MnCo3Pt2Ni2 (C2/m)

This crystal was modelled from Fe2PtNi (Cmmm; itself made from NiFe by substitution) by replacing Fe by Co, then replacing 25% of the Co by Mn in an ordered pattern.

How was it computed?
The geometry is from PBEsol (VASP, 500 eV cutoff) under symmetry constraints. Values from the machine-learned potential SevenNet-0 follow a separate relaxation.

Computing times, on virtual CPUs of a shared server
Method | k-points | One run
PBEsol (VASP) | 9×9×9 | 3.7 min on 12 CPUs
SevenNet-0 | n/a | under 1 s on 1 CPU
One run is the wall time to compute the 8-atom cell from scratch, at fixed geometry with those k-points, plus any analysis of its bands, orbitals and charges, which differs between methods.

The density of states is a broadened average over interpolated bands, and can be 20% or more from the value at the Fermi level itself. The formation energy's elemental references include antiferromagnetic fcc Mn. Bulk MnCo3Pt2Ni2 was computed with parallel spins. At its relaxed geometry under PBEsol, one antiparallel start ends about 85 meV per magnetic atom higher, and no other order was tried.

Where are the atoms?
{"space_group": "C2/m (No. 12)", "abc_angstrom": [8.87, 5.188, 5.087], "angles": [90, 124.85, 90], "sites": [["Mn", "2b", 0, 0.5, 0], ["Co", "2a", 0, 0, 0], ["Co", "2c", 0, 0, 0.5], ["Co", "2d", 0, 0.5, 0.5], ["Ni", "4e", 0.25, 0.25, 0], ["Pt", "4f", 0.25, 0.25, 0.5]]}

What does the calculation predict?
Property | PBEsol | SevenNet-0
Formation energy (eV/atom) | −0.057 | −0.064
Spin moment per atom (μB) | 1.28 | n/a
Volume per atom (Å³) | 12.01 | 12.44
Bulk modulus (GPa) | n/a | 182
Density of states within 0.4 eV of E_F (states/eV per atom) | 1.11 | n/a

It has no band gap in PBEsol.

What is known of its stability?
At 0 K, SevenNet-0 finds no imaginary vibration in a supercell of 64 atoms. Its PBEsol energy of mixing from Co2PtNi and Mn2PtNi in the Cmmm structure is −23 meV/atom.